C22H32Se4 (P-1)

This crystal was derived from C22H32S4 (P-1) by replacing S by Se.

Method
We optimised the atoms and lattice with plane-wave r2SCAN+D3(BJ) in our DFT code, keeping the symmetry. We then ran the hybrid HSE06+D3(BJ) (VASP) on the result.

Computing times, on virtual CPUs of a shared AMD EPYC server
Method | k-points | One run
r2SCAN+D3(BJ) (our DFT code) | 4×4×2 | 92 s on 2 CPUs
SCAN+rVV10 (VASP) | 4×4×2 | not given
r2SCAN+D3(BJ)-ATM (our DFT code) | 4×4×2 | 51 s on 2 CPUs
DD-PBE0 (VASP) | 2×2×1 | not given
HSE06+D3(BJ) (VASP) | 3×3×2 | not given
One run is the wall time to compute the 58-atom cell from scratch, at fixed geometry with those k-points, plus any analysis of its bands, orbitals and charges, which differs between methods. One run of DD-PBE0 (VASP) leaves out the run for its permittivity. Semilocal runs correct the energies, forces and stresses of HSE06+D3(BJ) (VASP) for a coarse k-mesh, and a single run's time leaves them out.

The formation energy's elemental references include diamond-cubic C. The HSE06+D3(BJ) k-mesh is coarse, which can put its gap about 0.05 eV off.

Properties
Band gap (eV): r2SCAN+D3(BJ) gives 1.56, HSE06+D3(BJ) gives 2.28
Formation energy (eV/atom): r2SCAN+D3(BJ) gives −0.075
Volume per atom (Å³): r2SCAN+D3(BJ) gives 9.33
Bulk modulus (GPa): r2SCAN+D3(BJ) gives 11

In r2SCAN+D3(BJ) the gap is indirect; the valence edge is mainly Se p and C p; the conduction edge is mainly Se p and C p. The hybrid DD-PBE0 in the program VASP disagrees on the band gap, giving 3.46 eV.

Stability
At 0 K, rVV10 in our DFT code finds no imaginary vibration at the zone centre.

Structure
The crystal is triclinic (P-1). Its primitive cell in POSCAR format:
C22H32Se4
1.0
6.1249 -0.0094 0.17
-2.1401 6.1093 -0.225
-0.4041 -1.0068 14.4821
H C Se
32 22 4
Direct
0.1974 0.7944 0.7817
0.8026 0.2056 0.2183
0.0249 0.9475 0.8237
0.9751 0.0525 0.1763
0.4592 0.2869 0.7629
0.5408 0.7131 0.2371
0.6153 0.2301 0.6679
0.3847 0.7699 0.3321
0.8999 0.5672 0.6825
0.1001 0.4328 0.3175
0.8207 0.8886 0.6718
0.1793 0.1114 0.3282
0.6338 0.851 0.7653
0.3662 0.149 0.2347
0.0257 0.4095 0.907
0.9743 0.5905 0.093
0.7945 0.2453 0.8331
0.2055 0.7547 0.1669
0.0646 0.382 0.7861
0.9354 0.618 0.2139
0.765 0.6121 0.9713
0.235 0.3879 0.0287
0.6489 0.7594 0.9012
0.3511 0.2406 0.0988
0.5342 0.4695 0.8932
0.4658 0.5305 0.1068
0.3657 0.0146 0.9277
0.6343 0.9854 0.0723
0.111 0.896 0.9866
0.889 0.104 0.0134
0.2799 0.7353 0.9469
0.7201 0.2647 0.0531
0.0812 0.8092 0.8373
0.9188 0.1908 0.1627
0.0896 0.5083 0.5283
0.9104 0.4917 0.4717
0.4078 0.4325 0.6412
0.5922 0.5675 0.3588
0.4784 0.6512 0.6414
0.5216 0.3488 0.3586
0.5556 0.3573 0.7031
0.4444 0.6427 0.2969
0.7628 0.5721 0.7298
0.2372 0.4279 0.2702
0.6838 0.765 0.7047
0.3162 0.235 0.2953
0.868 0.5971 0.8285
0.132 0.4029 0.1715
0.9431 0.3972 0.8393
0.0569 0.6028 0.1607
0.694 0.6104 0.9023
0.306 0.3896 0.0977
0.2156 0.8655 0.9297
0.7844 0.1345 0.0703
0.1408 0.2577 0.5713
0.8592 0.7423 0.4287
0.3155 0.784 0.5703
0.6845 0.216 0.4297